Relaxed structures: FeNiB

In FeNiB, one Ni atom in 8 (site 2 of 3) was replaced by Cu, Pd or Pt. All runs used one cell of 24 atoms, in which the atoms and the lattice relaxed.

Cu substituting for Ni (site 2 of 3) in FeNiB (Amm2), 1 in 8, spin-polarized, relaxed in PBE (VASP):
{"group": "Imm2", "cell": {"a": 7.135, "b": 8.462, "c": 7.122}, "sites": [["B", "8e", 0.247, 0.3642, 0.7477], ["B", "8e", 0.2481, 0.3743, 0.2494], ["Cu", "2a", 0, 0, 0.3347], ["Fe", "2a", 0, 0, 0.6742], ["Fe", "2b", 0, 0.5, 0.6704], ["Fe", "4d", 0, 0.2483, 0.8346], ["Fe", "8e", 0.1628, 0.2501, 0.4987], ["Ni", "2b", 0, 0.5, 0.3361], ["Ni", "4c", 0.1713, 0, 0.0044], ["Ni", "4c", 0.172, 0.5, 0.9958], ["Ni", "4d", 0, 0.2503, 0.166]]}

Pd substituting for Ni (site 2 of 3) in FeNiB (Amm2), 1 in 8, spin-polarized, relaxed in PBE (VASP):
{"group": "Imm2", "cell": {"a": 7.161, "b": 8.533, "c": 7.173}, "sites": [["B", "8e", 0.2461, 0.3622, 0.7475], ["B", "8e", 0.2471, 0.373, 0.2499], ["Fe", "2a", 0, 0, 0.6783], ["Fe", "2b", 0, 0.5, 0.6715], ["Fe", "4d", 0, 0.2482, 0.8341], ["Fe", "8e", 0.1644, 0.251, 0.5001], ["Ni", "2b", 0, 0.5, 0.3395], ["Ni", "4c", 0.169, 0.5, 0.9998], ["Ni", "4c", 0.1735, 0, 0.9979], ["Ni", "4d", 0, 0.2582, 0.1623], ["Pd", "2a", 0, 0, 0.3325]]}

Pt substituting for Ni (site 2 of 3) in FeNiB (Amm2), 1 in 8, spin-polarized, relaxed in PBE (VASP):
{"group": "Imm2", "cell": {"a": 7.161, "b": 8.536, "c": 7.195}, "sites": [["B", "8e", 0.2461, 0.3633, 0.747], ["B", "8e", 0.2473, 0.3726, 0.2506], ["Fe", "2a", 0, 0, 0.6779], ["Fe", "2b", 0, 0.5, 0.671], ["Fe", "4d", 0, 0.2488, 0.8338], ["Fe", "8e", 0.1646, 0.2508, 0.5002], ["Ni", "2b", 0, 0.5, 0.3401], ["Ni", "4c", 0.168, 0.5, 0.0024], ["Ni", "4c", 0.1737, 0, 0.9958], ["Ni", "4d", 0, 0.2593, 0.1615], ["Pt", "2a", 0, 0, 0.3329]]}
